Relaxed structures: NaLiTaVO6

Biaxial strain was applied to NaLiTaVO6 in the (11-20) plane. Positive strain is tensile. Indices refer to the conventional cell of the ordered crystal (R3). The atoms and the rest of the lattice relaxed, so that the only stress is the imposed one.

NaLiTaVO6 (R3), -2.4% biaxial strain in the (11-20) plane, relaxed in LDA (VASP):
10
Lattice="-3.7703 2.6222 2.6519 -0.2781 5.2188 0.0263 -3.7611 2.5967 -2.6127" pbc="T T T"
O -3.29 4.105 -1.557
O -3.605 6.539 -1.051
O -5.575 4.943 -0.384
Ta -7.513 5.27 0.037
Li -6.004 8.106 0.039
Na -2.052 2.721 0.061
V -3.886 5.243 0.07
O -2.056 5.052 0.613
O -4.096 3.493 0.987
O -4.158 6.128 1.516

NaLiTaVO6 (R3), -1.2% biaxial strain in the (11-20) plane, relaxed in LDA (VASP):
10
Lattice="-3.8149 2.648 2.6143 -0.2815 5.2817 0.015 -3.8089 2.6336 -2.5911" pbc="T T T"
O -3.342 4.141 -1.537
O -3.624 6.599 -1.067
O -5.633 5.045 -0.38
Ta -0.003 0.04 0
Na -2.079 2.766 0.031
V -3.947 5.296 0.038
Li -6.115 8.214 0.023
O -2.069 5.107 0.598
O -4.146 3.536 0.967
O -4.169 6.197 1.496

NaLiTaVO6 (R3), +1.2% biaxial strain in the (11-20) plane, relaxed in LDA (VASP):
10
Lattice="-3.901 2.6981 2.5415 -0.2883 5.4111 -0.0158 -3.908 2.713 -2.5672" pbc="T T T"
O -3.45 4.222 -1.517
O -3.69 6.739 -1.104
O -5.749 5.229 -0.39
Na -2.128 2.858 -0.029
V -4.066 5.416 -0.037
Ta -0.325 5.432 -0.017
Li -6.323 8.412 -0.03
O -2.093 5.222 0.55
O -4.24 3.629 0.931
O -4.206 6.342 1.442

NaLiTaVO6 (R3), +2.4% biaxial strain in the (11-20) plane, relaxed in LDA (VASP):
10
Lattice="-3.9431 2.72 2.5036 -0.2918 5.4755 -0.0377 -3.9587 2.7556 -2.5639" pbc="T T T"
O -3.503 4.267 -1.516
O -3.732 6.813 -1.127
O -5.807 5.309 -0.406
Na -2.153 2.908 -0.061
V -4.123 5.48 -0.083
Li -6.425 8.511 -0.08
Ta -0.341 5.488 -0.043
O -2.103 5.279 0.521
O -4.285 3.671 0.912
O -4.231 6.412 1.409

NaLiTaVO6 (R3), +2.4% biaxial strain in the (11-20) plane, other dimensions held, relaxed in LDA (VASP):
10
Lattice="-3.9509 2.7378 2.5766 -0.2918 5.4755 0 -3.9509 2.7378 -2.5766" pbc="T T T"
O -3.518 4.242 -1.502
O -3.738 6.792 -1.104
O -5.808 5.296 -0.35
Na -2.158 2.898 -0.018
V -4.123 5.487 -0.009
Ta -0.33 5.5 0.006
Li -6.416 8.516 -0.003
O -2.106 5.285 0.543
O -4.265 3.691 0.977
O -4.24 6.43 1.46
